Relaxed structures: Mn2IrPt

Films of Mn2IrPt with (001) faces were cut to different thicknesses. Each has the bulk's composition, and bare surfaces. Indices refer to the conventional cell of the ordered crystal (C2/m). On the tetragonal axes of the simpler crystal in which Ir and Pt aren't told apart, (001) is of the type {101}. The in-plane lattice was held at the bulk's, and all atoms relaxed.

The (001) surface of Mn2IrPt (C2/m), 4.3 Å film, spin-polarized, not the ground state, relaxed in PBEsol:
8
Lattice="5.2231 0.001 0 -2.5527 4.5568 0 0 0 15.1789" pbc="T T F"
Mn -0.245 1.682 6.371
Mn 1.083 3.949 6.371
Pt -1.534 3.96 6.534
Ir 2.377 1.669 6.658
Ir 4.292 0.547 8.521
Pt 0.427 2.811 8.645
Mn 1.69 0.532 8.808
Mn 3.033 2.823 8.808
